Relaxed structures: IrRh

The Rh and Ir atoms of IrRh were arranged in different patterns on the sites that they share. All patterns used one cell of 6 atoms, and the atoms and the lattice relaxed.

IrRh (Pmmm), relaxed in RPBE (VASP):
{"group": "Pmmm", "cell": {"a": 2.736, "b": 3.872, "c": 8.203}, "sites": [["Ir", "1c", 0, 0, 0.5], ["Ir", "2t", 0.5, 0.5, 0.3328], ["Rh", "1f", 0.5, 0.5, 0], ["Rh", "2q", 0, 0, 0.167]]}

IrRh (P4/mmm), relaxed in RPBE (VASP):
{"group": "P4/mmm", "cell": {"a": 2.732, "c": 3.876}, "sites": [["Ir", "1d", 0.5, 0.5, 0.5], ["Rh", "1a", 0, 0, 0]]}

IrRh (Pmm2), relaxed in r2SCAN (VASP):
{"group": "Pmm2", "cell": {"a": 2.707, "b": 3.831, "c": 8.109}, "sites": [["Ir", "1a", 0, 0, 0.6672], ["Ir", "1d", 0.5, 0.5, 0.1675], ["Ir", "1d", 0.5, 0.5, 0.8316], ["Rh", "1a", 0, 0, 0.0014], ["Rh", "1a", 0, 0, 0.3316], ["Rh", "1d", 0.5, 0.5, 0.4999]]}

IrRh (Pmm2), relaxed in PBE (Quantum ESPRESSO):
{"group": "Pmm2", "cell": {"a": 2.723, "b": 3.853, "c": 8.156}, "sites": [["Ir", "1a", 0, 0, 0.6675], ["Ir", "1d", 0.5, 0.5, 0.1673], ["Ir", "1d", 0.5, 0.5, 0.8315], ["Rh", "1a", 0, 0, 0.0012], ["Rh", "1a", 0, 0, 0.3315], ["Rh", "1d", 0.5, 0.5, 0.5003]]}

IrRh (Pmm2), relaxed in RPBE (VASP):
{"group": "Pmm2", "cell": {"a": 2.735, "b": 3.872, "c": 8.196}, "sites": [["Ir", "1a", 0, 0, 0.6677], ["Ir", "1d", 0.5, 0.5, 0.1672], ["Ir", "1d", 0.5, 0.5, 0.8314], ["Rh", "1a", 0, 0, 0.0012], ["Rh", "1a", 0, 0, 0.3314], ["Rh", "1d", 0.5, 0.5, 0.5004]]}
